Relaxed structures: WPdNi4

In WPdNi4, every W atom was replaced by Cr or Mo. Each began in the structure of WPdNi4, and the atoms and the lattice relaxed within its symmetry.

WPdNi4 (F-43m), relaxed in MS-PBEl (VASP):
{"group": "F-43m", "cell": {"a": 6.546}, "sites": [["Ni", "16e", 0.1252, 0.1252, 0.6252], ["Pd", "4c", 0.25, 0.25, 0.25], ["W", "4a", 0, 0, 0]]}

WPdNi4 (F-43m), relaxed in HSE12 (our DFT code):
{"group": "F-43m", "cell": {"a": 6.53}, "sites": [["Ni", "16e", 0.1254, 0.1254, 0.6254], ["Pd", "4c", 0.25, 0.25, 0.25], ["W", "4a", 0, 0, 0]]}

CrPdNi4 (F-43m), spin-polarized, not the ground state, relaxed in PBEsol (our DFT code):
{"group": "F-43m", "cell": {"a": 6.519}, "sites": [["Cr", "4a", 0, 0, 0], ["Ni", "16e", 0.1251, 0.1251, 0.6251], ["Pd", "4c", 0.25, 0.25, 0.25]]}

CrPdNi4 (F-43m), spin-polarized, not the ground state, relaxed in MS-PBEl (VASP):
{"group": "F-43m", "cell": {"a": 6.604}, "sites": [["Cr", "4a", 0, 0, 0], ["Ni", "16e", 0.1243, 0.1243, 0.6243], ["Pd", "4c", 0.25, 0.25, 0.25]]}

CrPdNi4 (F-43m), spin-polarized, not the ground state, relaxed in HSE06 (our DFT code):
{"group": "F-43m", "cell": {"a": 6.706}, "sites": [["Cr", "4a", 0, 0, 0], ["Ni", "16e", 0.123, 0.123, 0.623], ["Pd", "4c", 0.25, 0.25, 0.25]]}

MoPdNi4 (F-43m), relaxed in PBEsol (our DFT code):
{"group": "F-43m", "cell": {"a": 6.547}, "sites": [["Mo", "4a", 0, 0, 0], ["Ni", "16e", 0.1253, 0.1253, 0.6253], ["Pd", "4c", 0.25, 0.25, 0.25]]}

MoPdNi4 (F-43m), relaxed in MS-PBEl (VASP):
{"group": "F-43m", "cell": {"a": 6.556}, "sites": [["Mo", "4a", 0, 0, 0], ["Ni", "16e", 0.1253, 0.1253, 0.6253], ["Pd", "4c", 0.25, 0.25, 0.25]]}

MoPdNi4 (F-43m), relaxed in HSE12 (our DFT code):
{"group": "F-43m", "cell": {"a": 6.535}, "sites": [["Mo", "4a", 0, 0, 0], ["Ni", "16e", 0.1256, 0.1256, 0.6256], ["Pd", "4c", 0.25, 0.25, 0.25]]}

MoPdNi4 (F-43m), relaxed in HSE06 (our DFT code):
{"group": "F-43m", "cell": {"a": 6.552}, "sites": [["Mo", "4a", 0, 0, 0], ["Ni", "16e", 0.1255, 0.1255, 0.6255], ["Pd", "4c", 0.25, 0.25, 0.25]]}

CrPdNi4 (F-43m), held on the lattice of WPdNi4, spin-polarized, relaxed in r2SCAN (our DFT code):
{"group": "F-43m", "cell": {"a": 6.56}, "sites": [["Cr", "4a", 0, 0, 0], ["Ni", "16e", 0.1245, 0.1245, 0.6245], ["Pd", "4c", 0.25, 0.25, 0.25]]}

CrPdNi4 (F-43m), held on the lattice of WPdNi4, spin-polarized, relaxed in PBEsol (our DFT code):
{"group": "F-43m", "cell": {"a": 6.541}, "sites": [["Cr", "4a", 0, 0, 0], ["Ni", "16e", 0.1251, 0.1251, 0.6251], ["Pd", "4c", 0.25, 0.25, 0.25]]}

CrPdNi4 (F-43m), held on the lattice of WPdNi4, spin-polarized, relaxed in MS-PBEl (VASP):
{"group": "F-43m", "cell": {"a": 6.546}, "sites": [["Cr", "4a", 0, 0, 0], ["Ni", "16e", 0.1244, 0.1244, 0.6244], ["Pd", "4c", 0.25, 0.25, 0.25]]}

CrPdNi4 (F-43m), held on the lattice of WPdNi4, spin-polarized, relaxed in HSE06 (our DFT code):
{"group": "F-43m", "cell": {"a": 6.546}, "sites": [["Cr", "4a", 0, 0, 0], ["Ni", "16e", 0.1235, 0.1235, 0.6235], ["Pd", "4c", 0.25, 0.25, 0.25]]}
